Relaxed structures: WTe2

The amount of Sb in WTe2 was varied, by putting it in place of one Te atom (site 4 of 4) in cells of 24 and 12 atoms. In each cell the atoms and the lattice relaxed.

Sb substituting for Te (site 4 of 4) in WTe2 (Pmn21), 6.25% Sb, relaxed in PBE+D3(BJ) (VASP):
24
Lattice="6.9873 0 0 3.4936 -6.3073 0.1863 -3.4936 0.4007 -13.3227" pbc="T T T"
W 1.731 -3.252 -13.199
W 5.256 -3.252 -13.199
W 0 -5.47 -12.928
W 3.494 -5.44 -12.913
Sb 0 -1.583 -11.741
Te 3.494 -1.624 -11.729
Te 1.742 -4.797 -10.961
Te 5.245 -4.797 -10.961
Te 1.733 -1.887 -8.626
Te 5.255 -1.887 -8.626
Te 3.494 -5.022 -7.845
Te 6.987 -5.027 -7.84
W 0 -2.485 -6.623
W 3.494 -2.482 -6.631
W 1.743 -0.239 -6.455
W 5.244 -0.239 -6.455
Te 1.749 -4 -5.037
Te 5.239 -4 -5.037
Te 0 -0.837 -4.456
Te 3.494 -0.835 -4.464
Te 3.494 -4.32 -1.851
Te 6.987 -4.297 -1.842
Te 1.766 -1.189 -1.225
Te 5.221 -1.189 -1.225

Sb substituting for Te (site 4 of 4) in WTe2 (Pmn21), 12.5% Sb, relaxed in PBE+D3(BJ) (VASP):
12
Lattice="3.4824 0 0 0 6.3472 -0.1825 0 -0.3838 13.2022" pbc="T T T"
W 1.741 2.673 -0.063
W 0 0.486 0.218
Sb 0 4.365 1.4
Te 1.741 1.126 2.173
Te 1.741 4.048 4.435
Te 0 0.885 5.238
W 0 3.44 6.445
W 1.741 5.692 6.615
Te 1.741 1.911 8.021
Te 0 5.091 8.613
Te 0 1.641 11.166
Te 1.741 4.77 11.852
